Relaxed structures: CuAl3

A uniaxial stress strained CuAl3 along [100]. Positive strain is tensile. Indices refer to the conventional cell of the ordered crystal (C2/m). On the cubic axes of the simpler crystal in which Al and Cu aren't told apart, [100] is of the type <332>. The atoms and the rest of the lattice relaxed, so that the only stress is the imposed one.

CuAl3 (C2/m), -1.2% uniaxial strain along [100], relaxed in PBEsol:
{"group": "C2/m", "cell": {"a": 8.873, "b": 2.809, "c": 4.812, "beta": 101.3}, "sites": [["Al", "2b", 0, 0.5, 0], ["Al", "4i", 0.2408, 0.5, 0.7402], ["Cu", "2c", 0, 0, 0.5]]}

CuAl3 (C2/m), +1.2% uniaxial strain along [100], relaxed in PBEsol:
{"group": "C2/m", "cell": {"a": 9.089, "b": 2.788, "c": 4.76, "beta": 101.51}, "sites": [["Al", "2b", 0, 0.5, 0], ["Al", "4i", 0.2392, 0.5, 0.7406], ["Cu", "2c", 0, 0, 0.5]]}

CuAl3 (C2/m), +2.4% uniaxial strain along [100], relaxed in PBEsol:
{"group": "C2/m", "cell": {"a": 9.196, "b": 2.774, "c": 4.744, "beta": 101.87}, "sites": [["Al", "2b", 0, 0.5, 0], ["Al", "4i", 0.2379, 0.5, 0.7403], ["Cu", "2c", 0, 0, 0.5]]}

CuAl3 (C2/m), +2.4% uniaxial strain along [100], other dimensions held, relaxed in PBEsol:
{"group": "C2/m", "cell": {"a": 9.196, "b": 2.8, "c": 4.785, "beta": 101.59}, "sites": [["Al", "2b", 0, 0.5, 0], ["Al", "4i", 0.2383, 0.5, 0.7401], ["Cu", "2c", 0, 0, 0.5]]}
